Relaxed structures: Pt3Te2

Sheets with different numbers of (001) layers were taken from layered Pt3Te2, stacked as in the bulk. Each sheet stands free in vacuum, and its atoms and in-plane lattice relaxed.

A sheet of Pt3Te2 (I4/mmm), 1 layer, relaxed in PBE+D3(BJ) (VASP):
5
Lattice="3.5512 0 0 0 3.5512 0 0 0 18.1777" pbc="T T F"
Te 1.776 1.776 6.504
Pt 0 0 7.588
Pt 1.776 1.776 9.089
Pt 0 0 10.59
Te 1.776 1.776 11.674

A sheet of Pt3Te2 (I4/mmm), 2 layers, relaxed in PBE+D3(BJ) (VASP):
10
Lattice="3.5494 0 0 0 3.5494 0 0 0 26.3638" pbc="T T F"
Te 1.775 1.775 6.481
Pt 0 0 7.576
Pt 1.775 1.775 9.069
Pt 0 0 10.57
Te 1.775 1.775 11.652
Te 0 0 14.712
Pt 1.775 1.775 15.794
Pt 0 0 17.295
Pt 1.775 1.775 18.788
Te 0 0 19.883

A sheet of Pt3Te2 (I4/mmm), 3 layers, relaxed in PBE+D3(BJ) (VASP):
15
Lattice="3.5481 0 0 0 3.5481 0 0 0 34.55" pbc="T T F"
Te 1.774 1.774 6.468
Pt 0 0 7.567
Pt 1.774 1.774 9.057
Pt 0 0 10.556
Te 1.774 1.774 11.641
Te 0 0 14.689
Pt 1.774 1.774 15.785
Pt 0 0 17.275
Pt 1.774 1.774 18.765
Te 0 0 19.861
Te 1.774 1.774 22.909
Pt 0 0 23.994
Pt 1.774 1.774 25.493
Pt 0 0 26.983
Te 1.774 1.774 28.082

A sheet of Pt3Te2 (I4/mmm), 4 layers, relaxed in PBE+D3(BJ) (VASP):
20
Lattice="3.5471 0 0 0 3.5471 0 0 0 42.7361" pbc="T T F"
Te 1.774 1.774 6.46
Pt 0 0 7.56
Pt 1.774 1.774 9.05
Pt 0 0 10.548
Te 1.774 1.774 11.634
Te 0 0 14.679
Pt 1.774 1.774 15.778
Pt 0 0 17.265
Pt 1.774 1.774 18.753
Te 0 0 19.852
Te 1.774 1.774 22.884
Pt 0 0 23.983
Pt 1.774 1.774 25.471
Pt 0 0 26.958
Te 1.774 1.774 28.057
Te 0 0 31.102
Pt 1.774 1.774 32.188
Pt 0 0 33.686
Pt 1.774 1.774 35.176
Te 0 0 36.276
